Relaxed structures: SiC

The amount of Li in SiC was varied, by putting it in place of one Si atom (site 4 of 8) in cells of 64 and 16 atoms. In each cell the atoms and the lattice relaxed.

Li substituting for Si (site 4 of 8) in SiC (R3m), 3.12% Li, spin-polarized, relaxed in r2SCAN:
{"group": "R3m", "cell": {"a": 6.172, "c": 60.59}, "sites": [["C", "3a", 0, 0, 0.0309], ["C", "3a", 0, 0, 0.1142], ["C", "3a", 0, 0, 0.2394], ["C", "3a", 0, 0, 0.3266], ["C", "3a", 0, 0, 0.4892], ["C", "3a", 0, 0, 0.614], ["C", "3a", 0, 0, 0.7396], ["C", "3a", 0, 0, 0.8639], ["C", "9b", 0, 0.5, 0.4891], ["C", "9b", 0.0001, 0.5001, 0.7394], ["C", "9b", 0.0002, 0.5001, 0.1143], ["C", "9b", 0.0006, 0.5003, 0.3227], ["C", "9b", 0.0007, 0.5003, 0.8639], ["C", "9b", 0.0013, 0.5007, 0.2385], ["C", "9b", 0.0323, 0.5162, 0.6132], ["C", "9b", 0.1674, 0.3347, 0.3646], ["Li", "3a", 0, 0, 0.2907], ["Si", "3a", 0, 0, 0.0831], ["Si", "3a", 0, 0, 0.2078], ["Si", "3a", 0, 0, 0.458], ["Si", "3a", 0, 0, 0.5825], ["Si", "3a", 0, 0, 0.7085], ["Si", "3a", 0, 0, 0.8328], ["Si", "3a", 0, 0, 0.9996], ["Si", "9b", 0.0004, 0.5002, 0.0831], ["Si", "9b", 0.0004, 0.5002, 0.7081], ["Si", "9b", 0.0005, 0.5002, 0.8328], ["Si", "9b", 0.0005, 0.5003, 0.2075], ["Si", "9b", 0.0032, 0.5016, 0.2914], ["Si", "9b", 0.0037, 0.5019, 0.5826], ["Si", "9b", 0.1667, 0.3334, 0.7913], ["Si", "9b", 0.169, 0.338, 0.3332]]}

Li substituting for Si (site 4 of 8) in SiC (R3m), 3.12% Li, spin-polarized, relaxed in PBEsol (doubtful):
{"group": "R3m", "cell": {"a": 6.165, "c": 60.698}, "sites": [["C", "3a", 0, 0, 0.114], ["C", "3a", 0, 0, 0.2397], ["C", "3a", 0, 0, 0.3638], ["C", "3a", 0, 0, 0.531], ["C", "3a", 0, 0, 0.6142], ["C", "3a", 0, 0, 0.7393], ["C", "3a", 0, 0, 0.8254], ["C", "3a", 0, 0, 0.9891], ["C", "9b", 0.0001, 0.5, 0.989], ["C", "9b", 0.0001, 0.5001, 0.2395], ["C", "9b", 0.0004, 0.5002, 0.6143], ["C", "9b", 0.0008, 0.5004, 0.3638], ["C", "9b", 0.001, 0.5005, 0.823], ["C", "9b", 0.0022, 0.5011, 0.7383], ["C", "9b", 0.0422, 0.5211, 0.1129], ["C", "9b", 0.1677, 0.3354, 0.8647], ["Li", "3a", 0, 0, 0.7916], ["Si", "3a", 0, 0, 0.0825], ["Si", "3a", 0, 0, 0.2086], ["Si", "3a", 0, 0, 0.3326], ["Si", "3a", 0, 0, 0.4999], ["Si", "3a", 0, 0, 0.5831], ["Si", "3a", 0, 0, 0.7076], ["Si", "3a", 0, 0, 0.9579], ["Si", "9b", 0, 0.5, 0.9578], ["Si", "9b", 0.0002, 0.5001, 0.5831], ["Si", "9b", 0.0006, 0.5003, 0.3326], ["Si", "9b", 0.0008, 0.5004, 0.7073], ["Si", "9b", 0.0021, 0.501, 0.5001], ["Si", "9b", 0.0051, 0.5025, 0.7922], ["Si", "9b", 0.0052, 0.5026, 0.0823], ["Si", "9b", 0.1668, 0.3336, 0.5415]]}

Li substituting for Si (site 4 of 8) in SiC (R3m), 12.5% Li, spin-polarized, relaxed in r2SCAN:
16
Lattice="-1.5368 2.6618 0 1.5368 2.6618 0 -1.5368 -0.8873 -21.0783" pbc="T T T"
C -1.537 2.662 -20.885
Li -1.537 2.662 -18.625
C -1.537 0.887 -17.312
Si -1.537 0.887 -15.443
C -1.537 2.662 -14.795
Si -1.537 2.662 -12.908
C 0 1.775 -12.279
Si 0 1.775 -10.393
C 0 3.549 -9.763
Si 0 3.549 -7.876
C -1.537 2.662 -7.246
Si -1.537 2.662 -5.359
C 0 1.775 -4.734
Si 0 1.775 -2.837
C -1.537 2.662 -2.217
Si -1.537 2.662 -0.283

Li substituting for Si (site 4 of 8) in SiC (R3m), 12.5% Li, spin-polarized, relaxed in PBEsol:
16
Lattice="-1.5367 2.6616 0 1.5367 2.6616 0 -1.5367 -0.8872 -21.0196" pbc="T T T"
C -1.537 2.662 -20.809
Li -1.537 2.662 -18.624
C -1.537 0.887 -17.287
Si -1.537 0.887 -15.417
C -1.537 2.662 -14.768
Si -1.537 2.662 -12.881
C 0 1.774 -12.252
Si 0 1.774 -10.365
C 0 3.549 -9.736
Si 0 3.549 -7.848
C -1.537 2.662 -7.219
Si -1.537 2.662 -5.33
C 0 1.774 -4.71
Si 0 1.774 -2.805
C -1.537 2.662 -2.205
Si -1.537 2.662 -0.246
